Relaxed structures: Sc2AgSi2

In Sc2AgSi2, every Ag atom was replaced by Cu, Pd or Cd. Each began in the structure of Sc2AgSi2, and the atoms and the lattice relaxed within its symmetry.

Sc2AgSi2 (P4/mbm), relaxed in WC (GPAW):
{"group": "P4/mbm", "cell": {"a": 6.597, "c": 3.99}, "sites": [["Ag", "2b", 0, 0, 0.5], ["Sc", "4g", 0.1725, 0.6725, 0], ["Si", "4h", 0.1262, 0.3738, 0.5]]}

Sc2AgSi2 (P4/mbm), relaxed in SCAN (VASP):
{"group": "P4/mbm", "cell": {"a": 6.595, "c": 4.046}, "sites": [["Ag", "2b", 0, 0, 0.5], ["Sc", "4g", 0.1735, 0.6735, 0], ["Si", "4h", 0.1261, 0.3739, 0.5]]}

Sc2AgSi2 (P4/mbm), relaxed in MS0 (VASP):
{"group": "P4/mbm", "cell": {"a": 6.612, "c": 4.072}, "sites": [["Ag", "2b", 0, 0, 0.5], ["Sc", "4g", 0.1739, 0.6739, 0], ["Si", "4h", 0.1262, 0.3738, 0.5]]}

Sc2AgSi2 (P4/mbm), relaxed in HSE06 (our DFT code):
{"group": "P4/mbm", "cell": {"a": 6.676, "c": 4.002}, "sites": [["Ag", "2b", 0, 0, 0.5], ["Sc", "4g", 0.1737, 0.6737, 0], ["Si", "4h", 0.1242, 0.3758, 0.5]]}

Sc2AgSi2 (P4/mbm), relaxed in LDA (SIESTA):
{"group": "P4/mbm", "cell": {"a": 6.55, "c": 3.94}, "sites": [["Ag", "2b", 0, 0, 0.5], ["Sc", "4g", 0.1728, 0.6728, 0], ["Si", "4h", 0.1262, 0.3738, 0.5]]}

Sc2CuSi2 (P4/mbm), relaxed in PBEsol (our DFT code):
{"group": "P4/mbm", "cell": {"a": 6.291, "c": 4.08}, "sites": [["Cu", "2b", 0, 0, 0.5], ["Sc", "4g", 0.1708, 0.6708, 0], ["Si", "4h", 0.1338, 0.3662, 0.5]]}

Sc2CuSi2 (P4/mbm), relaxed in WC (GPAW):
{"group": "P4/mbm", "cell": {"a": 6.31, "c": 4.08}, "sites": [["Cu", "2b", 0, 0, 0.5], ["Sc", "4g", 0.1709, 0.6709, 0], ["Si", "4h", 0.1336, 0.3664, 0.5]]}

Sc2CuSi2 (P4/mbm), relaxed in SCAN (VASP):
{"group": "P4/mbm", "cell": {"a": 6.309, "c": 4.114}, "sites": [["Cu", "2b", 0, 0, 0.5], ["Sc", "4g", 0.1719, 0.6719, 0], ["Si", "4h", 0.1333, 0.3667, 0.5]]}

Sc2CuSi2 (P4/mbm), relaxed in MS0 (VASP):
{"group": "P4/mbm", "cell": {"a": 6.345, "c": 4.124}, "sites": [["Cu", "2b", 0, 0, 0.5], ["Sc", "4g", 0.1722, 0.6722, 0], ["Si", "4h", 0.1327, 0.3673, 0.5]]}

Sc2CuSi2 (P4/mbm), relaxed in HSE06 (our DFT code):
{"group": "P4/mbm", "cell": {"a": 6.394, "c": 4.079}, "sites": [["Cu", "2b", 0, 0, 0.5], ["Sc", "4g", 0.1721, 0.6721, 0], ["Si", "4h", 0.1313, 0.3687, 0.5]]}

Sc2PdSi2 (P4/mbm), relaxed in WC (GPAW):
{"group": "P4/mbm", "cell": {"a": 6.334, "c": 4.141}, "sites": [["Pd", "2b", 0, 0, 0.5], ["Sc", "4g", 0.1693, 0.6693, 0], ["Si", "4h", 0.1351, 0.3649, 0.5]]}

Sc2PdSi2 (P4/mbm), relaxed in SCAN (VASP):
{"group": "P4/mbm", "cell": {"a": 6.313, "c": 4.197}, "sites": [["Pd", "2b", 0, 0, 0.5], ["Sc", "4g", 0.1699, 0.6699, 0], ["Si", "4h", 0.1356, 0.3644, 0.5]]}

Sc2PdSi2 (P4/mbm), relaxed in MS0 (VASP):
{"group": "P4/mbm", "cell": {"a": 6.352, "c": 4.198}, "sites": [["Pd", "2b", 0, 0, 0.5], ["Sc", "4g", 0.1705, 0.6705, 0], ["Si", "4h", 0.1349, 0.3651, 0.5]]}

Sc2PdSi2 (P4/mbm), relaxed in HSE06 (our DFT code):
{"group": "P4/mbm", "cell": {"a": 6.348, "c": 4.18}, "sites": [["Pd", "2b", 0, 0, 0.5], ["Sc", "4g", 0.1696, 0.6696, 0], ["Si", "4h", 0.1356, 0.3644, 0.5]]}

Sc2CdSi2 (P4/mbm), relaxed in PBEsol (our DFT code):
{"group": "P4/mbm", "cell": {"a": 6.788, "c": 3.895}, "sites": [["Cd", "2b", 0, 0, 0.5], ["Sc", "4g", 0.1751, 0.6751, 0], ["Si", "4h", 0.121, 0.379, 0.5]]}

Sc2CdSi2 (P4/mbm), relaxed in WC (GPAW):
{"group": "P4/mbm", "cell": {"a": 6.792, "c": 3.9}, "sites": [["Cd", "2b", 0, 0, 0.5], ["Sc", "4g", 0.1752, 0.6752, 0], ["Si", "4h", 0.1211, 0.3789, 0.5]]}

Sc2CdSi2 (P4/mbm), relaxed in SCAN (VASP):
{"group": "P4/mbm", "cell": {"a": 6.835, "c": 3.933}, "sites": [["Cd", "2b", 0, 0, 0.5], ["Sc", "4g", 0.1774, 0.6774, 0], ["Si", "4h", 0.1197, 0.3803, 0.5]]}

Sc2CdSi2 (P4/mbm), relaxed in MS0 (VASP):
{"group": "P4/mbm", "cell": {"a": 6.837, "c": 3.974}, "sites": [["Cd", "2b", 0, 0, 0.5], ["Sc", "4g", 0.1764, 0.6764, 0], ["Si", "4h", 0.1204, 0.3796, 0.5]]}

Sc2CdSi2 (P4/mbm), relaxed in HSE06 (our DFT code):
{"group": "P4/mbm", "cell": {"a": 6.878, "c": 3.91}, "sites": [["Cd", "2b", 0, 0, 0.5], ["Sc", "4g", 0.1766, 0.6766, 0], ["Si", "4h", 0.1195, 0.3805, 0.5]]}

Sc2CdSi2 (P4/mbm), relaxed in LDA (SIESTA):
{"group": "P4/mbm", "cell": {"a": 6.745, "c": 3.846}, "sites": [["Cd", "2b", 0, 0, 0.5], ["Sc", "4g", 0.1755, 0.6755, 0], ["Si", "4h", 0.1211, 0.3789, 0.5]]}

Sc2CuSi2 (P4/mbm), held on the lattice of Sc2AgSi2, relaxed in r2SCAN (our DFT code):
{"group": "P4/mbm", "cell": {"a": 6.663, "c": 4.011}, "sites": [["Cu", "2b", 0, 0, 0.5], ["Sc", "4g", 0.174, 0.674, 0], ["Si", "4h", 0.1275, 0.3725, 0.5]]}

Sc2CuSi2 (P4/mbm), held on the lattice of Sc2AgSi2, relaxed in PBEsol (our DFT code):
{"group": "P4/mbm", "cell": {"a": 6.579, "c": 3.994}, "sites": [["Cu", "2b", 0, 0, 0.5], ["Sc", "4g", 0.1726, 0.6726, 0], ["Si", "4h", 0.1298, 0.3702, 0.5]]}

Sc2CuSi2 (P4/mbm), held on the lattice of Sc2AgSi2, relaxed in WC (GPAW):
{"group": "P4/mbm", "cell": {"a": 6.597, "c": 3.99}, "sites": [["Cu", "2b", 0, 0, 0.5], ["Sc", "4g", 0.1729, 0.6729, 0], ["Si", "4h", 0.1293, 0.3707, 0.5]]}

Sc2CuSi2 (P4/mbm), held on the lattice of Sc2AgSi2, relaxed in SCAN (VASP):
{"group": "P4/mbm", "cell": {"a": 6.594, "c": 4.047}, "sites": [["Cu", "2b", 0, 0, 0.5], ["Sc", "4g", 0.1738, 0.6738, 0], ["Si", "4h", 0.1294, 0.3706, 0.5]]}

Sc2CuSi2 (P4/mbm), held on the lattice of Sc2AgSi2, relaxed in MS0 (VASP):
{"group": "P4/mbm", "cell": {"a": 6.612, "c": 4.072}, "sites": [["Cu", "2b", 0, 0, 0.5], ["Sc", "4g", 0.1742, 0.6742, 0], ["Si", "4h", 0.1292, 0.3708, 0.5]]}

Sc2CuSi2 (P4/mbm), held on the lattice of Sc2AgSi2, relaxed in HSE06 (our DFT code):
{"group": "P4/mbm", "cell": {"a": 6.676, "c": 4.002}, "sites": [["Cu", "2b", 0, 0, 0.5], ["Sc", "4g", 0.1744, 0.6744, 0], ["Si", "4h", 0.1267, 0.3733, 0.5]]}
